Relaxed structures: SiSn

In SiSn, a fraction x of the Sn atoms was replaced by Ge. Every composition used one cell of 16 atoms with 8 of these sites, and the atoms and the lattice relaxed.

SiSn (C2/m), relaxed in PBEsol (VASP):
{"group": "C2/m", "cell": {"a": 7.336, "b": 4.244, "c": 14.041, "beta": 100.1}, "sites": [["Si", "4i", 0.0282, 0, 0.0847], ["Si", "4i", 0.2218, 0, 0.6649], ["Sn", "4i", 0.0344, 0.5, 0.6023], ["Sn", "4i", 0.2155, 0.5, 0.1473]]}

Si4Sn3Ge (Pm), relaxed in PBEsol (VASP):
{"group": "Pm", "cell": {"a": 7.209, "b": 4.163, "c": 13.787, "beta": 100.04}, "sites": [["Ge", "1a", 0.4672, 0, 0.3991], ["Ge", "1b", 0.7831, 0.5, 0.8511], ["Si", "1a", 0.0243, 0, 0.0829], ["Si", "1a", 0.2241, 0, 0.6624], ["Si", "1a", 0.7653, 0, 0.3395], ["Si", "1a", 0.9569, 0, 0.9091], ["Si", "1b", 0.2937, 0.5, 0.3412], ["Si", "1b", 0.4848, 0.5, 0.9108], ["Si", "1b", 0.53, 0.5, 0.0817], ["Si", "1b", 0.7211, 0.5, 0.6719], ["Sn", "1a", 0.2849, 0, 0.8511], ["Sn", "1a", 0.5365, 0, 0.5973], ["Sn", "1a", 0.7139, 0, 0.1504], ["Sn", "1b", 0.0309, 0.5, 0.6043], ["Sn", "1b", 0.2184, 0.5, 0.1481], ["Sn", "1b", 0.9652, 0.5, 0.399]]}

Si2SnGe (P21/m), relaxed in PBEsol (VASP):
{"group": "P2_1/m", "cell": {"a": 7.073, "b": 4.076, "c": 13.501, "beta": 99.91}, "sites": [["Ge", "2e", 0.2195, 0.75, 0.3966], ["Ge", "2e", 0.464, 0.75, 0.1517], ["Si", "2e", 0.042, 0.25, 0.3433], ["Si", "2e", 0.2395, 0.25, 0.9125], ["Si", "2e", 0.2951, 0.25, 0.0885], ["Si", "2e", 0.4838, 0.25, 0.6672], ["Sn", "2e", 0.0329, 0.75, 0.8509], ["Sn", "2e", 0.2859, 0.75, 0.5956]]}

Si4SnGe3 (P21/m), relaxed in PBEsol (VASP):
{"group": "P2_1/m", "cell": {"a": 6.925, "b": 4.0, "c": 13.255, "beta": 100.06}, "sites": [["Ge", "2e", 0.0325, 0.75, 0.8506], ["Ge", "2e", 0.2139, 0.75, 0.3922], ["Ge", "2e", 0.4654, 0.75, 0.1483], ["Si", "2e", 0.0372, 0.25, 0.3333], ["Si", "2e", 0.2193, 0.25, 0.9089], ["Si", "2e", 0.2795, 0.25, 0.0885], ["Si", "2e", 0.4836, 0.25, 0.6681], ["Sn", "2e", 0.2823, 0.75, 0.5943]]}

SiGe (C2/m), relaxed in PBEsol (VASP):
{"group": "C2/m", "cell": {"a": 6.782, "b": 3.923, "c": 12.981, "beta": 100.09}, "sites": [["Ge", "4i", 0.032, 0.5, 0.5962], ["Ge", "4i", 0.2181, 0.5, 0.1542], ["Si", "4i", 0.0307, 0, 0.0917], ["Si", "4i", 0.2193, 0, 0.6582]]}
